Relaxed structures: Re3MoO12

One point defect at a time was put into Re3MoO12: O vacancy (site 5 of 5); Mo-on-Re antisite (site 2 of 2). The perfect cell has 32 atoms. Its lattice was held, and the atoms relaxed.

A neutral O vacancy (site 5 of 5) in Re3MoO12 (P4/mmm), 32-atom cell, relaxed in r2SCAN (VASP):
{"group": "P4/mmm", "cell": {"a": 7.545, "c": 7.539}, "sites": [["Mo", "2h", 0.5, 0.5, 0.263], ["O", "1a", 0, 0, 0], ["O", "1b", 0, 0, 0.5], ["O", "1d", 0.5, 0.5, 0.5], ["O", "2e", 0, 0.5, 0.5], ["O", "2f", 0, 0.5, 0], ["O", "8s", 0, 0.251, 0.25], ["O", "8t", 0.2532, 0.5, 0.2417], ["Re", "2g", 0, 0, 0.25], ["Re", "4i", 0, 0.5, 0.2485]]}

A neutral O vacancy (site 5 of 5) in Re3MoO12 (P4/mmm), 32-atom cell, relaxed in PBEsol (VASP):
{"group": "P4/mmm", "cell": {"a": 7.546, "c": 7.539}, "sites": [["Mo", "2h", 0.5, 0.5, 0.2633], ["O", "1a", 0, 0, 0], ["O", "1b", 0, 0, 0.5], ["O", "1d", 0.5, 0.5, 0.5], ["O", "2e", 0, 0.5, 0.5], ["O", "2f", 0, 0.5, 0], ["O", "8s", 0, 0.2508, 0.25], ["O", "8t", 0.2531, 0.5, 0.2424], ["Re", "2g", 0, 0, 0.25], ["Re", "4i", 0, 0.5, 0.2487]]}

A neutral O vacancy (site 5 of 5) in Re3MoO12 (P4/mmm), 32-atom cell, relaxed in PBE (SIESTA):
{"group": "P4/mmm", "cell": {"a": 7.573, "c": 7.564}, "sites": [["Mo", "2h", 0.5, 0.5, 0.262], ["O", "1a", 0, 0, 0], ["O", "1b", 0, 0, 0.5], ["O", "1d", 0.5, 0.5, 0.5], ["O", "2e", 0, 0.5, 0.5], ["O", "2f", 0, 0.5, 0], ["O", "8s", 0, 0.2505, 0.2501], ["O", "8t", 0.2516, 0.5, 0.2417], ["Re", "2g", 0, 0, 0.2501], ["Re", "4i", 0, 0.5, 0.2486]]}

A neutral Mo-on-Re antisite (site 2 of 2) in Re3MoO12 (P4/mmm), 32-atom cell, relaxed in r2SCAN (VASP):
{"group": "P4/mmm", "cell": {"a": 7.545, "c": 7.539}, "sites": [["Mo", "1a", 0, 0, 0], ["Mo", "1c", 0.5, 0.5, 0], ["Mo", "1d", 0.5, 0.5, 0.5], ["O", "2g", 0, 0, 0.2522], ["O", "2h", 0.5, 0.5, 0.2502], ["O", "4i", 0, 0.5, 0.2504], ["O", "4l", 0, 0.2516, 0], ["O", "4m", 0, 0.2497, 0.5], ["O", "4n", 0.2474, 0.5, 0], ["O", "4o", 0.2472, 0.5, 0.5], ["Re", "1b", 0, 0, 0.5], ["Re", "2e", 0, 0.5, 0.5], ["Re", "2f", 0, 0.5, 0]]}

A neutral Mo-on-Re antisite (site 2 of 2) in Re3MoO12 (P4/mmm), 32-atom cell, relaxed in PBEsol (VASP):
{"group": "P4/mmm", "cell": {"a": 7.546, "c": 7.539}, "sites": [["Mo", "1a", 0, 0, 0], ["Mo", "1c", 0.5, 0.5, 0], ["Mo", "1d", 0.5, 0.5, 0.5], ["O", "2g", 0, 0, 0.2518], ["O", "2h", 0.5, 0.5, 0.2501], ["O", "4i", 0, 0.5, 0.2503], ["O", "4l", 0, 0.2513, 0], ["O", "4m", 0, 0.2498, 0.5], ["O", "4n", 0.2478, 0.5, 0], ["O", "4o", 0.2477, 0.5, 0.5], ["Re", "1b", 0, 0, 0.5], ["Re", "2e", 0, 0.5, 0.5], ["Re", "2f", 0, 0.5, 0]]}

A neutral Mo-on-Re antisite (site 2 of 2) in Re3MoO12 (P4/mmm), 32-atom cell, relaxed in PBE (SIESTA):
{"group": "P4/mmm", "cell": {"a": 7.573, "c": 7.564}, "sites": [["Mo", "1a", 0, 0, 0], ["Mo", "1c", 0.5, 0.5, 0], ["Mo", "1d", 0.5, 0.5, 0.5], ["O", "2g", 0, 0, 0.2531], ["O", "2h", 0.5, 0.5, 0.2502], ["O", "4i", 0, 0.5, 0.2505], ["O", "4l", 0, 0.2524, 0], ["O", "4m", 0, 0.2497, 0.5], ["O", "4n", 0.2466, 0.5, 0], ["O", "4o", 0.2463, 0.5, 0.5], ["Re", "1b", 0, 0, 0.5], ["Re", "2e", 0, 0.5, 0.5], ["Re", "2f", 0, 0.5, 0]]}
